Relaxed structures: Y3RhGa3Si2

Films of Y3RhGa3Si2 with (10-10) faces were cut to different thicknesses. Each has the bulk's composition, and bare surfaces. Indices refer to the conventional cell of the ordered crystal (P-62m). The in-plane lattice was held at the bulk's, and all atoms relaxed.

Y3RhGa3Si2 (P-62m), relaxed in PBEsol (GPAW):
{"group": "P-62m", "cell": {"a": 6.827, "c": 4.157}, "sites": [["Ga", "3g", 0, 0.2375, 0.5], ["Rh", "1a", 0, 0, 0], ["Si", "2d", "1/3", "2/3", 0.5], ["Y", "3f", 0, 0.586, 0]]}

The (10-10) surface of Y3RhGa3Si2 (P-62m), 5.9 Å film, relaxed in r2SCAN (VASP):
9
Lattice="6.8683 0 0 0 4.199 0 0 0 17.8743" pbc="T T F"
Y 4.828 0 6.541
Si 6.783 2.1 6.92
Ga 2.611 2.1 7.568
Y 0.628 0 8.937
Rh 3.497 0 8.937
Ga 5.207 2.1 8.937
Ga 2.611 2.1 10.307
Si 6.783 2.1 10.954
Y 4.828 0 11.333

The (10-10) surface of Y3RhGa3Si2 (P-62m), 5.9 Å film, relaxed in PBEsol (GPAW):
9
Lattice="6.8275 0 0 0 4.1572 0 0 0 17.8743" pbc="T T F"
Y 4.806 0 6.552
Si 6.753 2.079 6.917
Ga 2.584 2.079 7.562
Y 0.619 0 8.937
Rh 3.481 0 8.937
Ga 5.164 2.079 8.937
Ga 2.584 2.079 10.312
Si 6.753 2.079 10.957
Y 4.806 0 11.323

The (10-10) surface of Y3RhGa3Si2 (P-62m), 11.8 Å film, relaxed in r2SCAN (VASP):
18
Lattice="6.8683 0 0 0 4.199 0 0 0 23.7697" pbc="T T F"
Y 4.765 0 6.573
Si 6.755 2.1 6.918
Ga 2.612 2.1 7.51
Y 0.613 0 8.791
Ga 5.124 2.1 8.936
Rh 3.466 0 9.026
Ga 2.643 2.1 10.3
Si 0.019 2.1 10.893
Y 4.911 0 11.417
Y 1.477 0 12.352
Si 3.453 2.1 12.877
Ga 6.077 2.1 13.47
Rh 0.031 0 14.744
Ga 1.689 2.1 14.834
Y 4.047 0 14.979
Ga 6.047 2.1 16.26
Si 3.321 2.1 16.852
Y 1.331 0 17.197

The (10-10) surface of Y3RhGa3Si2 (P-62m), 11.8 Å film, relaxed in PBEsol (GPAW):
18
Lattice="6.8275 0 0 0 4.1572 0 0 0 23.7697" pbc="T T F"
Y 4.747 0 6.599
Si 6.726 2.079 6.935
Ga 2.587 2.079 7.524
Y 0.601 0 8.824
Ga 5.089 2.079 8.947
Rh 3.449 0 9.033
Ga 2.624 2.079 10.321
Si 0.02 2.079 10.895
Y 4.882 0 11.421
Y 1.468 0 12.348
Si 3.434 2.079 12.874
Ga 6.038 2.079 13.449
Rh 0.035 0 14.737
Ga 1.675 2.079 14.823
Y 4.015 0 14.945
Ga 6 2.079 16.246
Si 3.312 2.079 16.834
Y 1.333 0 17.171

The (10-10) surface of Y3RhGa3Si2 (P-62m), 17.7 Å film, relaxed in r2SCAN (VASP):
27
Lattice="6.8683 0 0 0 4.199 0 0 0 29.6652" pbc="T T F"
Y 4.731 0 6.533
Si 6.726 2.1 6.869
Ga 2.585 2.1 7.45
Y 0.597 0 8.747
Ga 5.106 2.1 8.894
Rh 3.44 0 8.992
Ga 2.624 2.1 10.237
Si 0.015 2.1 10.856
Y 4.887 0 11.35
Y 1.463 0 12.326
Si 3.466 2.1 12.861
Ga 6.11 2.1 13.412
Rh 0.057 0 14.833
Y 4.062 0 14.833
Ga 1.669 2.1 14.833
Ga 6.11 2.1 16.253
Si 3.466 2.1 16.804
Y 1.463 0 17.339
Y 4.887 0 18.315
Si 0.015 2.1 18.809
Ga 2.624 2.1 19.428
Rh 3.44 0 20.674
Ga 5.106 2.1 20.771
Y 0.597 0 20.918
Ga 2.585 2.1 22.215
Si 6.726 2.1 22.796
Y 4.731 0 23.132

The (10-10) surface of Y3RhGa3Si2 (P-62m), 17.7 Å film, relaxed in PBEsol (GPAW):
27
Lattice="6.8275 0 0 0 4.1572 0 0 0 29.6652" pbc="T T F"
Y 4.724 0 6.58
Si 6.706 2.079 6.909
Ga 2.569 2.079 7.489
Y 0.589 0 8.806
Ga 5.075 2.079 8.927
Rh 3.427 0 9.014
Ga 2.604 2.079 10.286
Si 0.014 2.079 10.878
Y 4.857 0 11.378
Y 1.449 0 12.347
Si 3.44 2.079 12.867
Ga 6.061 2.079 13.418
Rh 0.047 0 14.833
Y 4.028 0 14.833
Ga 1.655 2.079 14.833
Ga 6.061 2.079 16.247
Si 3.44 2.079 16.798
Y 1.449 0 17.318
Y 4.857 0 18.287
Si 0.014 2.079 18.787
Ga 2.604 2.079 19.38
Rh 3.427 0 20.651
Ga 5.075 2.079 20.738
Y 0.589 0 20.86
Ga 2.569 2.079 22.176
Si 6.706 2.079 22.756
Y 4.724 0 23.085
